Computed properties of Na3LiN12 (C2/m)

Na3LiN12 was built from LiN3 (C2/m) by replacing 75% of the Li by Na in an ordered pattern.

Method
We optimised the atoms and lattice with plane-wave r2SCAN in VASP, keeping the symmetry. We then ran the hybrid HSE06 (VASP) on the result. For comparison we relaxed it with PBEsol (VASP).

Computing times, on virtual CPUs of a shared AMD EPYC server
Method | k-points | One run
r2SCAN (VASP) | 5×5×5 | 6.5 min on 2 CPUs
PBEsol (VASP) | 5×5×5 | 4.9 min on 1 CPU
r2SCAN+D3(BJ) (VASP) | 5×5×5 | 6.3 min on 2 CPUs
rMGGAC (VASP) | 5×5×5 | 20 min on 8 CPUs
B3LYP (VASP) | 3×3×3 | 3.1 min on 16 CPUs
HSE06 (VASP) | 3×3×3 | 5.1 min on 16 CPUs
HSE06+BSE (VASP) | 5×5×5 | 60 min on 16 CPUs
One run is the wall time to compute the 16-atom cell from scratch, at fixed geometry with those k-points, plus any analysis of its bands, orbitals and charges, which differs between methods. Semilocal runs correct the energies, forces and stresses of HSE06 (VASP) for a coarse k-mesh, and a single run's time leaves them out. The time of a method with +BSE in its name includes its semilocal bands and screening, but not the run whose gap it borrows.

The HSE06 k-mesh is coarse, which can put its gap about 0.05 eV off.

Structure
The crystal is monoclinic (C2/m). Its primitive cell in POSCAR format:
Na3LiN12
1.0
1.3254 -3.5387 -4.9057
-1.3254 -3.5387 4.9057
-4.6342 0 -4.9265
Na Li N
3 1 12
Direct
0 0 0
0 0.5 0.5
0.5 0 0.5
0.5 0.5 0
0 0 0.5
0 0.5 0
0.5 0 0
0.5 0.5 0.5
0.0572 0.9428 0.6127
0.0814 0.4505 0.1004
0.5495 0.9186 0.1004
0.5515 0.4485 0.6211
0.9428 0.0572 0.3873
0.9186 0.5495 0.8996
0.4505 0.0814 0.8996
0.4485 0.5515 0.3789

Properties
Property | Method and value
Band gap (eV) | r2SCAN gives 4.41, HSE06 gives 5.28, PBEsol gives 3.88
Formation energy (eV/atom) | r2SCAN gives −0.182, PBEsol gives −0.193
Volume per atom (Å³) | r2SCAN gives 12.94, PBEsol gives 13.35
Harmonic-mean electron mass (m_e) | r2SCAN gives 1.126, HSE06 gives 1.020, PBEsol gives 1.120
Harmonic-mean hole mass (m_e) | r2SCAN gives 2.15, HSE06 gives 2.05, PBEsol gives 2.22

In r2SCAN the gap is direct in this ordered cell; the valence edge is mainly N p; the conduction edge is mainly N p. Excitons were added by the Bethe-Salpeter equation (HSE06+BSE, in VASP), on PBEsol bands moved rigidly to the gap of HSE06. A supercell's folded zone can make an indirect gap and its exciton count as direct. In tests, such excitons' binding energies lay up to 35% above those of published calculations. The ions are held still. In a polar crystal their screening weakens the real binding, at times severalfold if it is well under 1 eV. In HSE06+BSE, the lowest direct exciton's binding energy is 3.16 eV. The binding energy counts from the smallest direct gap, and that exciton is dark or weak.

Stability
At 0 K, the machine-learned potential PET-MAD-S 1.6 finds no imaginary vibration at the zone centre. Its r2SCAN energy of mixing from LiN3 and NaN3 in the C2/m structure is +10 meV/atom.